Orthorhombic KS2O2Cl from first principles

The starting structure is that of KO4Cl (F-43m), with half of the O replaced by S in one ordered arrangement.

We optimised the atoms and lattice with plane-wave PBEsol in VASP, keeping the symmetry. We then ran the hybrid HSE06@PBE (GPAW) and rSCAN (VASP) on the result.

Computing times, on virtual CPUs of a shared server
Method | k-points | One run
PBEsol (VASP) | 6×6×6 | not given
rSCAN (VASP) | 6×6×6 | not given
HSE06@PBE (GPAW) | 3×3×3 | 96 s on 2 CPUs
One run is the wall time to compute the 6-atom cell from scratch, at fixed geometry with those k-points, plus any analysis of its bands, orbitals and charges, which differs between methods.

A machine-learned potential finds that this structure, once disturbed, distorts and gains at least 346 meV per atom. The formation energy's elemental references include the S8 molecule.

The crystal is orthorhombic (Imm2). Its primitive cell in JSON:
{"lattice_angstrom": [[-2.6559, 3.5528, 3.8244], [2.6559, -3.5528, 3.8244], [2.6559, 3.5528, -3.8244]], "species": ["O", "O", "S", "S", "Cl", "K"], "fractional": [[0.3694, 0.144, 0.7746], [0.3694, 0.5948, 0.2254], [0.8622, 0.6346, 0.2276], [0.4069, 0.6346, 0.7724], [0.4805, 0.4805, 0.0], [0.0116, 0.0116, 0.0]]}

Property | PBEsol | HSE06@PBE | rSCAN
Band gap (eV) | 1.43 | 2.79 | 1.76
Formation energy (eV/atom) | 0.044 | n/a | n/a
Volume per atom (Å³) | 24.06 | n/a | n/a
Harmonic-mean electron mass (m_e) | 0.711 | n/a | 0.726
Harmonic-mean hole mass (m_e) | 1.33 | n/a | 1.37

In PBEsol the gap is indirect; the valence edge is mainly S p; the conduction edge is mainly S p. The machine-learned potential MACE-MPA-0+D3(BJ) has no result, as it relaxes the parent to another structure.

At 0 K, PBEsol finds it unstable, with imaginary vibration at the zone centre (down to 59i cm⁻¹). In PBEsol it is unstable against its elements.